Relaxed structures: Zr2GaBiTe2

One point defect at a time was put into Zr2GaBiTe2: Ga vacancy; Ga-on-Te antisite. The perfect cell has 24 atoms. Its lattice was held, and the atoms relaxed.

Zr2GaBiTe2 (P-4m2), relaxed in PBEsol (GPAW):
{"group": "P-4m2", "cell": {"a": 3.992, "c": 8.647}, "sites": [["Bi", "1a", 0, 0, 0], ["Ga", "1b", 0.5, 0.5, 0], ["Te", "2g", 0, 0.5, 0.3814], ["Zr", "2g", 0, 0.5, 0.7368]]}

A neutral Ga vacancy in Zr2GaBiTe2 (P-4m2), 24-atom cell, relaxed in PBEsol (GPAW):
{"group": "I-4m2", "cell": {"a": 7.984, "c": 17.295}, "sites": [["Bi", "8h", 0.2371, 0.2629, 0.75], ["Ga", "2c", 0, 0.5, 0.25], ["Ga", "4e", 0, 0, 0.2505], ["Te", "8i", 0, 0.2521, 0.5613], ["Te", "8i", 0, 0.2536, 0.0593], ["Zr", "8i", 0, 0.2373, 0.8836], ["Zr", "8i", 0, 0.2495, 0.3802]]}

A neutral Ga-on-Te antisite in Zr2GaBiTe2 (P-4m2), 24-atom cell, relaxed in PBEsol (GPAW):
24
Lattice="0 7.9844 0 -7.9844 0 0 3.9922 3.9922 8.6473" pbc="T T T"
Bi -7.981 3.992 0.006
Bi -3.996 3.992 0.006
Zr -5.988 7.984 2.2
Zr -5.988 3.992 2.277
Zr -1.996 3.992 2.291
Zr -1.996 7.984 2.255
Te -4.045 1.942 3.302
Te 0.053 1.942 3.302
Te -4.045 6.042 3.302
Te 0.053 6.042 3.302
Te -1.996 3.992 5.321
Te -1.996 7.984 5.343
Te 1.996 3.992 5.356
Ga 1.996 7.984 5.768
Zr -4.012 6.025 6.338
Zr 0.02 6.025 6.338
Zr -4.012 9.944 6.338
Zr 0.02 9.944 6.338
Bi -4.002 3.992 8.591
Bi 0.01 3.992 8.591
Ga -1.996 5.981 8.604
Ga 1.996 6.01 8.646
Ga -1.996 9.988 8.604
Ga 1.996 9.959 8.646
